Relaxed structures: Ga2Al2P3As

Films of Ga2Al2P3As with (010) faces were cut to different thicknesses. Each has the bulk's composition, and bare surfaces. Indices refer to the conventional cell of the ordered crystal (Cm). On the hexagonal axes of the simpler crystal in which P and As aren't told apart, (010) is of the type {11-20}. The in-plane lattice was held at the bulk's, and all atoms relaxed.

Ga2Al2P3As (Cm), relaxed in PBE (VASP):
{"group": "Cm", "cell": {"a": 14.593, "b": 3.924, "c": 6.795, "beta": 117.75}, "sites": [["Al", "2a", 0.2467, 0.5, 0.4066], ["Al", "2a", 0.2498, 0, 0.9231], ["As", "2a", 0.3123, 0, 0.6451], ["Ga", "2a", 0.0033, 0.5, 0.8358], ["Ga", "2a", 0.4995, 0.5, 0.3338], ["P", "2a", 0.0614, 0.5, 0.2284], ["P", "2a", 0.0645, 0, 0.7311], ["P", "2a", 0.3124, 0.5, 0.1462]]}

The (010) surface of Ga2Al2P3As (Cm), 3.9 Å film, relaxed in PBE (VASP):
16
Lattice="12.9143 0 0 -0.0004 6.7952 0 0 0 14.9622" pbc="T T F"
As 2.313 5.72 6.103
P 5.559 1.079 6.398
P 11.942 1.079 6.361
P 8.76 5.739 6.42
Al 3.362 0.851 7.132
Ga 0.097 5.941 7.088
Ga 6.58 5.946 7.205
Al 9.814 0.826 7.269
Al 3.357 4.224 7.693
Ga 0.123 2.548 7.757
Al 9.819 4.249 7.83
Ga 6.555 2.544 7.874
P 2.303 2.341 8.542
P 5.484 4.476 8.601
P 12.016 4.476 8.564
As 8.77 2.322 8.859

The (010) surface of Ga2Al2P3As (Cm), 5.9 Å film, relaxed in PBE (VASP):
24
Lattice="12.9143 0 0 -0.0004 6.7952 0 0 0 16.9244" pbc="T T F"
As 2.408 5.463 6.218
P 12.081 1.244 6.338
P 5.591 1.26 6.345
P 8.836 5.569 6.341
Al 3.376 0.789 6.885
Al 9.863 0.785 6.858
Ga 0.13 5.986 6.862
Ga 6.619 6.032 6.88
Ga 6.257 2.206 8.462
Ga 12.768 2.189 8.462
P 2.333 2.251 8.462
As 8.781 2.315 8.462
P 5.563 4.544 8.462
P 12 4.527 8.462
Al 3.122 4.564 8.462
Al 9.565 4.692 8.462
Al 3.376 0.789 10.039
Ga 6.619 6.032 10.045
Al 9.863 0.785 10.066
Ga 0.13 5.986 10.063
P 12.081 1.244 10.586
P 5.591 1.26 10.58
P 8.836 5.569 10.583
As 2.408 5.463 10.707

The (010) surface of Ga2Al2P3As (Cm), 7.8 Å film, relaxed in PBE (VASP):
32
Lattice="12.9143 0 0 -0.0004 6.7952 0 0 0 18.8865" pbc="T T F"
As 2.414 5.527 6.148
P 8.847 5.59 6.348
P 5.605 1.214 6.392
P 12.089 1.217 6.357
Ga 0.171 5.993 6.941
Al 3.406 0.769 7
Al 9.899 0.758 6.972
Ga 6.656 6.024 6.991
Al 3.17 4.53 8.29
Ga 6.324 2.241 8.408
Ga 12.817 2.241 8.383
Al 9.606 4.633 8.377
P 2.349 2.277 8.474
As 8.818 2.288 8.523
P 5.58 4.528 8.472
P 12.018 4.53 8.457
P 5.561 1.133 10.43
P 12.038 1.131 10.414
As 2.36 5.685 10.363
P 8.806 5.675 10.412
Al 3.149 1.235 10.509
Ga 6.36 5.639 10.503
Ga 12.781 5.639 10.479
Al 9.627 1.132 10.596
Ga 0.199 2.626 11.895
Ga 6.628 2.595 11.945
Al 3.442 4.155 11.914
Al 9.863 4.167 11.886
P 2.39 2.193 12.538
P 5.632 4.615 12.53
P 12.062 4.612 12.495
As 8.872 2.13 12.739

The (010) surface of Ga2Al2P3As (Cm), 9.8 Å film, relaxed in PBE (VASP):
40
Lattice="12.9143 0 0 -0.0004 6.7952 0 0 0 20.8487" pbc="T T F"
As 2.43 5.502 6.186
P 5.616 1.222 6.388
P 12.121 1.217 6.368
P 8.865 5.58 6.358
Al 9.919 0.758 6.923
Al 3.422 0.759 6.986
Ga 0.188 5.992 6.954
Ga 6.676 6.036 6.98
Al 3.184 4.525 8.341
Ga 6.331 2.237 8.418
Ga 12.833 2.23 8.415
P 2.357 2.275 8.449
As 8.818 2.31 8.424
Al 9.621 4.642 8.405
P 5.595 4.524 8.456
P 12.029 4.515 8.462
Al 9.654 1.12 10.424
P 12.057 1.144 10.424
Al 3.167 1.195 10.424
P 5.572 1.155 10.424
As 2.391 5.634 10.424
Ga 6.389 5.673 10.424
P 8.823 5.675 10.424
Ga 12.818 5.659 10.424
Ga 6.331 2.237 12.431
Ga 12.833 2.23 12.434
P 2.357 2.275 12.4
As 8.818 2.31 12.424
P 5.595 4.524 12.393
P 12.029 4.515 12.387
Al 9.621 4.642 12.443
Al 3.184 4.525 12.508
Al 3.422 0.759 13.863
Al 9.919 0.758 13.926
Ga 0.188 5.992 13.895
Ga 6.676 6.036 13.869
P 5.616 1.222 14.461
P 12.121 1.217 14.481
P 8.865 5.58 14.491
As 2.43 5.502 14.663
